Relaxed structures: In2Ga2PAs3

In In2Ga2PAs3, a fraction x of the As atoms was replaced by Sb. Every composition used one cell of 16 atoms with 6 of these sites, and the atoms and the lattice relaxed.

In2Ga2PSb3 (Pmm2), relaxed in PBE (VASP):
{"group": "Pmm2", "cell": {"a": 4.4, "b": 4.425, "c": 12.566}, "sites": [["Ga", "1d", 0.5, 0.5, 0.5067], ["Ga", "1d", 0.5, 0.5, 0.9821], ["In", "1a", 0, 0, 0.2437], ["In", "1a", 0, 0, 0.7694], ["P", "1b", 0, 0.5, 0.8832], ["Sb", "1b", 0, 0.5, 0.3834], ["Sb", "1c", 0.5, 0, 0.1034], ["Sb", "1c", 0.5, 0, 0.6282]]}
